Relaxed structures: PdAu3

Films of PdAu3 with (111) faces were cut to different thicknesses. Each has the bulk's composition, and bare surfaces. The in-plane lattice was held at the bulk's, and all atoms relaxed.

The (111) surface of PdAu3 (Pm-3m), 4.7 Å film, relaxed in PBE (VASP):
8
Lattice="5.7996 0 0 -2.8998 5.0226 0 0 0 15.3671" pbc="T T F"
Au 0 1.66 6.432
Au -1.462 4.193 6.432
Au 1.462 4.193 6.432
Pd 2.9 1.674 6.648
Pd 0 3.348 8.719
Au 1.438 0.83 8.935
Au 4.362 0.83 8.935
Au 2.9 3.362 8.935

The (111) surface of PdAu3 (Pm-3m), 7.1 Å film, relaxed in PBE (VASP):
12
Lattice="5.7996 0 0 -2.8998 5.0226 0 0 0 17.7341" pbc="T T F"
Au 0 1.683 6.485
Au -1.443 4.181 6.485
Au 1.443 4.181 6.485
Pd 2.9 1.674 6.553
Au 1.45 0.837 8.867
Au 4.35 0.837 8.867
Pd 0 3.348 8.867
Au 2.9 3.348 8.867
Pd 0 0 11.181
Au -1.443 2.516 11.249
Au 1.443 2.516 11.249
Au 0 5.014 11.249

The (111) surface of PdAu3 (Pm-3m), 9.5 Å film, relaxed in PBE (VASP):
16
Lattice="5.7996 0 0 -2.8998 5.0226 0 0 0 20.1012" pbc="T T F"
Au 0 1.685 6.491
Au -1.441 4.18 6.491
Au 1.441 4.18 6.491
Pd 2.9 1.674 6.569
Au 1.444 0.834 8.875
Au 4.355 0.834 8.875
Pd 0 3.348 8.869
Au 2.9 3.355 8.875
Pd 0 0 11.232
Au -1.444 2.515 11.226
Au 1.444 2.515 11.226
Au 0 5.016 11.226
Pd 2.9 1.674 13.532
Au 0 1.663 13.611
Au -1.459 4.191 13.611
Au 1.459 4.191 13.611
